Co2PdMn4 (I4mm)

Co2PdMn4 was built from Co2PdNi4 (I4mm; itself made from Ni by substitution) by replacing Ni by Mn.

How was it computed?
We optimised the atoms and lattice with plane-wave PBEsol in our DFT code, keeping the symmetry.

Computing times, on virtual CPUs of a shared AMD EPYC server
Method | k-points | One run
PBEsol (our DFT code) | 14×14×14 | 2.9 min on 4 CPUs
r2SCAN (VASP) | 14×14×14 | not given
One run is the wall time to compute the 7-atom cell from scratch, at fixed geometry with those k-points, plus any analysis of its bands, orbitals and charges, which differs between methods.

Where are the atoms?
data_Co2PdMn4
_symmetry_space_group_name_H-M 'I4mm'
_symmetry_Int_Tables_number 107
_cell_length_a 2.501
_cell_length_b 2.501
_cell_length_c 24.523
_cell_angle_alpha 90
_cell_angle_beta 90
_cell_angle_gamma 90
loop_
_atom_site_label
_atom_site_fract_x
_atom_site_fract_y
_atom_site_fract_z
Co1 0 0 0.1424
Co2 0 0 0.2762
Mn1 0 0 0.0039
Mn2 0 0 0.5735
Mn3 0 0 0.7115
Mn4 0 0 0.4362
Pd1 0 0 0.8563

What does the calculation predict?


Bulk Co2PdMn4 was computed with parallel spins. At its relaxed geometry under PBEsol, the lower of two antiparallel starts ends about 65 meV per magnetic atom lower, so the moment, gap and stability given are not the ground state's. The hybrid HSE06 in our DFT code has no result, as its electronic state failed the program's own checks. The machine-learned potential MACE-MPA-0 has no result, as it relaxes the crystal to another structure.

What is known of its stability?
In PBEsol it is unstable against its elements.